Relaxed structures: YAuSn

In YAuSn, every Au atom was replaced by Cu or Pt. Each began in the structure of YAuSn, and the atoms and the lattice relaxed within its symmetry.

YAuSn (P63mc), relaxed in optB86b-vdW (VASP):
{"group": "P6_3mc", "cell": {"a": 4.671, "c": 7.377}, "sites": [["Au", "2b", "1/3", "2/3", 0.1949], ["Sn", "2b", "1/3", "2/3", 0.7946], ["Y", "2a", 0, 0, 0.0195]]}

YAuSn (P63mc), relaxed in r2SCAN+SOC (our DFT code):
{"group": "P6_3mc", "cell": {"a": 4.658, "c": 7.478}, "sites": [["Au", "2b", "1/3", "2/3", 0.1919], ["Sn", "2b", "1/3", "2/3", 0.7959], ["Y", "2a", 0, 0, 0.0212]]}

YAuSn (P63mc), relaxed in SCAN+rVV10 (VASP):
{"group": "P6_3mc", "cell": {"a": 4.612, "c": 7.417}, "sites": [["Au", "2b", "1/3", "2/3", 0.194], ["Sn", "2b", "1/3", "2/3", 0.7951], ["Y", "2a", 0, 0, 0.0199]]}

YAuSn (P63mc), relaxed in HSE06 (our DFT code):
{"group": "P6_3mc", "cell": {"a": 4.671, "c": 7.432}, "sites": [["Au", "2b", "1/3", "2/3", 0.1942], ["Sn", "2b", "1/3", "2/3", 0.7957], ["Y", "2a", 0, 0, 0.0191]]}

YAuSn (P63mc), relaxed in HISS+SOC (our DFT code):
{"group": "P6_3mc", "cell": {"a": 4.647, "c": 7.424}, "sites": [["Au", "2b", "1/3", "2/3", 0.194], ["Sn", "2b", "1/3", "2/3", 0.7963], ["Y", "2a", 0, 0, 0.0187]]}

YAuSn (P63mc), relaxed in LDA (SIESTA):
{"group": "P6_3mc", "cell": {"a": 4.608, "c": 7.276}, "sites": [["Au", "2b", "1/3", "2/3", 0.1956], ["Sn", "2b", "1/3", "2/3", 0.7949], ["Y", "2a", 0, 0, 0.0185]]}

YCuSn (P63mc), relaxed in optB86b-vdW (VASP):
{"group": "P6_3mc", "cell": {"a": 4.51, "c": 7.234}, "sites": [["Cu", "2b", "1/3", "2/3", 0.2002], ["Sn", "2b", "1/3", "2/3", 0.7893], ["Y", "2a", 0, 0, 0.0195]]}

YCuSn (P63mc), relaxed in r2SCAN+SOC (our DFT code):
{"group": "P6_3mc", "cell": {"a": 4.51, "c": 7.32}, "sites": [["Cu", "2b", "1/3", "2/3", 0.1978], ["Sn", "2b", "1/3", "2/3", 0.7904], ["Y", "2a", 0, 0, 0.0208]]}

YCuSn (P63mc), relaxed in SCAN+rVV10 (VASP):
{"group": "P6_3mc", "cell": {"a": 4.467, "c": 7.266}, "sites": [["Cu", "2b", "1/3", "2/3", 0.2006], ["Sn", "2b", "1/3", "2/3", 0.7887], ["Y", "2a", 0, 0, 0.0197]]}

YCuSn (P63mc), relaxed in HISS+SOC (our DFT code):
{"group": "P6_3mc", "cell": {"a": 4.521, "c": 7.304}, "sites": [["Cu", "2b", "1/3", "2/3", 0.2017], ["Sn", "2b", "1/3", "2/3", 0.7897], ["Y", "2a", 0, 0, 0.0177]]}

YPtSn (P63mc), relaxed in PBEsol (our DFT code):
{"group": "P6_3mc", "cell": {"a": 4.59, "c": 7.082}, "sites": [["Pt", "2b", "1/3", "2/3", 0.2067], ["Sn", "2b", "1/3", "2/3", 0.7869], ["Y", "2a", 0, 0, 0.0155]]}

YPtSn (P63mc), relaxed in optB86b-vdW (VASP):
{"group": "P6_3mc", "cell": {"a": 4.618, "c": 7.118}, "sites": [["Pt", "2b", "1/3", "2/3", 0.207], ["Sn", "2b", "1/3", "2/3", 0.7866], ["Y", "2a", 0, 0, 0.0154]]}

YPtSn (P63mc), relaxed in r2SCAN+SOC (our DFT code):
{"group": "P6_3mc", "cell": {"a": 4.601, "c": 7.244}, "sites": [["Pt", "2b", "1/3", "2/3", 0.2029], ["Sn", "2b", "1/3", "2/3", 0.789], ["Y", "2a", 0, 0, 0.0171]]}

YPtSn (P63mc), relaxed in SCAN+rVV10 (VASP):
{"group": "P6_3mc", "cell": {"a": 4.553, "c": 7.209}, "sites": [["Pt", "2b", "1/3", "2/3", 0.205], ["Sn", "2b", "1/3", "2/3", 0.7884], ["Y", "2a", 0, 0, 0.0155]]}

YPtSn (P63mc), relaxed in HSE06 (our DFT code):
{"group": "P6_3mc", "cell": {"a": 4.608, "c": 7.17}, "sites": [["Pt", "2b", "1/3", "2/3", 0.2061], ["Sn", "2b", "1/3", "2/3", 0.7877], ["Y", "2a", 0, 0, 0.0151]]}

YPtSn (P63mc), relaxed in HISS+SOC (our DFT code):
{"group": "P6_3mc", "cell": {"a": 4.588, "c": 7.167}, "sites": [["Pt", "2b", "1/3", "2/3", 0.2069], ["Sn", "2b", "1/3", "2/3", 0.7874], ["Y", "2a", 0, 0, 0.0147]]}

YPtSn (P63mc), relaxed in LDA (SIESTA):
{"group": "P6_3mc", "cell": {"a": 4.566, "c": 7.013}, "sites": [["Pt", "2b", "1/3", "2/3", 0.2066], ["Sn", "2b", "1/3", "2/3", 0.7874], ["Y", "2a", 0, 0, 0.0151]]}

YCuSn (P63mc), held on the lattice of YAuSn, relaxed in r2SCAN (our DFT code):
{"group": "P6_3mc", "cell": {"a": 4.669, "c": 7.482}, "sites": [["Cu", "2b", "1/3", "2/3", 0.1923], ["Sn", "2b", "1/3", "2/3", 0.7926], ["Y", "2a", 0, 0, 0.0242]]}

YCuSn (P63mc), held on the lattice of YAuSn, relaxed in PBEsol (our DFT code):
{"group": "P6_3mc", "cell": {"a": 4.641, "c": 7.334}, "sites": [["Cu", "2b", "1/3", "2/3", 0.1947], ["Sn", "2b", "1/3", "2/3", 0.7913], ["Y", "2a", 0, 0, 0.023]]}

YCuSn (P63mc), held on the lattice of YAuSn, relaxed in optB86b-vdW (VASP):
{"group": "P6_3mc", "cell": {"a": 4.672, "c": 7.377}, "sites": [["Cu", "2b", "1/3", "2/3", 0.1951], ["Sn", "2b", "1/3", "2/3", 0.7913], ["Y", "2a", 0, 0, 0.0226]]}

YCuSn (P63mc), held on the lattice of YAuSn, relaxed in r2SCAN+SOC (our DFT code):
{"group": "P6_3mc", "cell": {"a": 4.658, "c": 7.478}, "sites": [["Cu", "2b", "1/3", "2/3", 0.1927], ["Sn", "2b", "1/3", "2/3", 0.7924], ["Y", "2a", 0, 0, 0.0239]]}

YCuSn (P63mc), held on the lattice of YAuSn, relaxed in SCAN+rVV10 (VASP):
{"group": "P6_3mc", "cell": {"a": 4.611, "c": 7.418}, "sites": [["Cu", "2b", "1/3", "2/3", 0.1935], ["Sn", "2b", "1/3", "2/3", 0.7916], ["Y", "2a", 0, 0, 0.0239]]}

YCuSn (P63mc), held on the lattice of YAuSn, relaxed in HSE06 (our DFT code):
{"group": "P6_3mc", "cell": {"a": 4.671, "c": 7.432}, "sites": [["Cu", "2b", "1/3", "2/3", 0.1977], ["Sn", "2b", "1/3", "2/3", 0.7914], ["Y", "2a", 0, 0, 0.0199]]}

YCuSn (P63mc), held on the lattice of YAuSn, relaxed in HISS+SOC (our DFT code):
{"group": "P6_3mc", "cell": {"a": 4.646, "c": 7.426}, "sites": [["Cu", "2b", "1/3", "2/3", 0.1986], ["Sn", "2b", "1/3", "2/3", 0.7912], ["Y", "2a", 0, 0, 0.0192]]}
